Relaxed structures: MnFeAl2

The outermost plane of Al on both faces of a (110) film of MnFeAl2 was replaced by Ti, V or In. The film has 16 atoms in its cell. They relaxed, at the in-plane lattice that an earlier step gave it.

A (110) film of MnFeAl2, about 8 Å thick, spin-polarized, relaxed in PBEsol:
16
Lattice="4.0795 0 0 0 5.7693 0 0 0 19.1192" pbc="T T F"
Al 0 1.428 6.178
Al 0 4.341 6.178
Fe 2.04 0 6.648
Mn 2.04 2.885 6.622
Mn 0 0 8.287
Fe 0 2.885 8.381
Al 2.04 1.456 8.679
Al 2.04 4.313 8.679
Al 0 1.428 10.44
Al 0 4.341 10.44
Fe 2.04 0 10.739
Mn 2.04 2.885 10.832
Mn 0 0 12.498
Fe 0 2.885 12.472
Al 2.04 1.456 12.941
Al 2.04 4.313 12.941

A (110) film of MnFeAl2, about 8 Å thick, spin-polarized, relaxed in r2SCAN (doubtful):
16
Lattice="4.0795 0 0 0 5.7693 0 0 0 19.1192" pbc="T T F"
Al 0 1.4 5.876
Al 0 4.369 5.876
Fe 2.04 0 6.519
Mn 2.04 2.885 6.473
Mn 0 0 8.135
Fe 0 2.885 8.134
Al 2.04 1.458 8.687
Al 2.04 4.312 8.687
Al 0 1.427 10.432
Al 0 4.342 10.432
Fe 2.04 0 10.985
Mn 2.04 2.885 10.984
Mn 0 0 12.647
Fe 0 2.885 12.6
Al 2.04 1.484 13.243
Al 2.04 4.285 13.243

A (110) film of MnFeAl2, about 8 Å thick, with Ti for the outermost Al, spin-polarized, relaxed in PBEsol:
16
Lattice="4.0795 0 0 0 5.7693 0 0 0 19.7662" pbc="T T F"
Ti 0 1.438 6.782
Mn 2.04 2.885 6.824
Ti 0 4.331 6.782
Fe 2.04 0 7.001
Mn 0 0 8.737
Fe 0 2.885 8.787
Al 2.04 1.482 8.938
Al 2.04 4.287 8.938
Al 0 1.403 10.828
Al 0 4.367 10.828
Fe 2.04 0 10.979
Mn 2.04 2.885 11.029
Fe 0 2.885 12.766
Mn 0 0 12.942
Ti 2.04 1.446 12.984
Ti 2.04 4.323 12.984

A (110) film of MnFeAl2, about 8 Å thick, with Ti for the outermost Al, spin-polarized, relaxed in r2SCAN (doubtful):
16
Lattice="4.0795 0 0 0 5.7693 0 0 0 19.7662" pbc="T T F"
Ti 0 1.425 6.407
Ti 0 4.344 6.407
Mn 2.04 2.885 6.754
Fe 2.04 0 6.859
Fe 0 2.885 8.495
Mn 0 0 8.608
Al 2.04 1.471 8.95
Al 2.04 4.299 8.95
Al 0 1.414 10.816
Al 0 4.355 10.816
Mn 2.04 2.885 11.158
Fe 2.04 0 11.271
Fe 0 2.885 12.907
Mn 0 0 13.012
Ti 2.04 1.46 13.359
Ti 2.04 4.309 13.359

A (110) film of MnFeAl2, about 8 Å thick, with V for the outermost Al, spin-polarized, relaxed in PBEsol (doubtful):
16
Lattice="4.0795 0 0 0 5.7693 0 0 0 19.7662" pbc="T T F"
Mn 2.04 2.885 6.77
Fe 2.04 0 6.945
V 0 1.407 6.951
V 0 4.362 6.951
Mn 0 0 8.746
Fe 0 2.885 8.788
Al 2.04 1.472 8.919
Al 2.04 4.297 8.919
Al 0 1.412 10.847
Al 0 4.357 10.847
Fe 2.04 0 10.978
Mn 2.04 2.885 11.02
V 2.04 1.477 12.815
Fe 0 2.885 12.821
V 2.04 4.292 12.815
Mn 0 0 12.996

A (110) film of MnFeAl2, about 8 Å thick, with V for the outermost Al, spin-polarized, relaxed in r2SCAN (doubtful):
16
Lattice="4.0795 0 0 0 5.7693 0 0 0 19.7662" pbc="T T F"
Mn 2.04 2.885 6.124
Fe 2.04 0 6.607
V 0 1.428 6.839
V 0 4.341 6.839
Al 2.04 1.522 8.623
Al 2.04 4.248 8.623
Mn 0 0 8.952
Fe 0 2.885 9.065
Fe 2.04 0 10.701
Mn 2.04 2.885 10.815
Al 0 1.363 11.143
Al 0 4.406 11.143
V 2.04 1.456 12.927
V 2.04 4.313 12.927
Fe 0 2.885 13.159
Mn 0 0 13.642

A (110) film of MnFeAl2, about 8 Å thick, with In for the outermost Al, spin-polarized, relaxed in PBEsol:
16
Lattice="4.0795 0 0 0 5.7693 0 0 0 19.7662" pbc="T T F"
In 0 1.44 6.08
In 0 4.329 6.08
Fe 2.04 0 7.007
Mn 2.04 2.885 7.012
Mn 0 0 8.503
Fe 0 2.885 8.62
Al 2.04 1.448 9.043
Al 2.04 4.321 9.043
Al 0 1.436 10.723
Al 0 4.333 10.723
Fe 2.04 0 11.146
Mn 2.04 2.885 11.264
Mn 0 0 12.754
Fe 0 2.885 12.759
In 2.04 1.445 13.686
In 2.04 4.325 13.686

A (110) film of MnFeAl2, about 8 Å thick, with In for the outermost Al, spin-polarized, relaxed in r2SCAN (doubtful):
16
Lattice="4.0795 0 0 0 5.7693 0 0 0 19.7662" pbc="T T F"
In 0 1.429 5.799
In 0 4.34 5.799
Fe 2.04 0 6.86
Mn 2.04 2.885 6.851
Mn 0 0 8.424
Fe 0 2.885 8.451
Al 2.04 1.454 9.027
Al 2.04 4.315 9.027
Al 0 1.43 10.739
Al 0 4.339 10.739
Fe 2.04 0 11.315
Mn 2.04 2.885 11.342
Mn 0 0 12.915
Fe 0 2.885 12.906
In 2.04 1.455 13.968
In 2.04 4.314 13.968
